Computed properties of LaAgAsF (P4/nmm)

The starting structure is a calculated one from the Alexandria database (agm005203144).

Method
r2SCAN: meta-GGA DFT (VASP), gave the structure
HSE06: hybrid DFT (VASP), relaxed for itself
PBEsol: plane-wave DFT (GPAW), relaxed for itself
PET-MAD-S 1.6: machine-learned potential, relaxed for itself

Computing times, on virtual CPUs of a shared Intel Xeon server
Method | k-points | One run
r2SCAN (VASP) | 9×9×4 | not given
r2SCAN (GPAW) | 9×9×4 | 5.3 min on 8 CPUs
PBEsol (GPAW) | 9×9×4 | 4.5 min on 2 CPUs
LAK (VASP) | 9×9×4 | not given
v2-sregTM (VASP) | 9×9×4 | not given
HSE06 (VASP) | 8×8×4 | not given
PET-MAD-S 1.6 | n/a | under 1 s on 1 CPU
One run is the wall time to compute the 8-atom cell from scratch, at fixed geometry with those k-points, plus any analysis of its bands, orbitals and charges, which differs between methods. HSE06 (VASP) takes its exact exchange from every second k-point along each axis.

The density of states is a broadened average over interpolated bands, and can be 20% or more from the value at the Fermi level itself.

Structure
The crystal is tetragonal (P4/nmm). Its primitive cell in POSCAR format:
LaAgAsF
1.0
4.1115 0 0
0 4.1115 0
0 0 9.0607
F As Ag La
2 2 2 2
Direct
0 0 0.5
0.5 0.5 0.5
0.5 0 0.798
0 0.5 0.202
0 0 0
0.5 0.5 0
0.5 0 0.3253
0 0.5 0.6747

Properties
Band gap (eV): r2SCAN gives 0.27, HSE06 gives 0.46, PBEsol gives 0.00
Formation energy (eV/atom): r2SCAN gives −2.136, HSE06 gives −2.079, PBEsol gives −1.915, PET-MAD-S 1.6 gives −2.103
Volume per atom (Å³): r2SCAN gives 19.15, HSE06 gives 19.13, PBEsol gives 18.48, PET-MAD-S 1.6 gives 19.23
Bulk modulus (GPa): PET-MAD-S 1.6 gives 81
Density of states at E_F (states/eV per atom): PBEsol gives 0.03

Stability
At 0 K, PET-MAD-S 1.6 finds no imaginary vibration in a supercell of 32 atoms.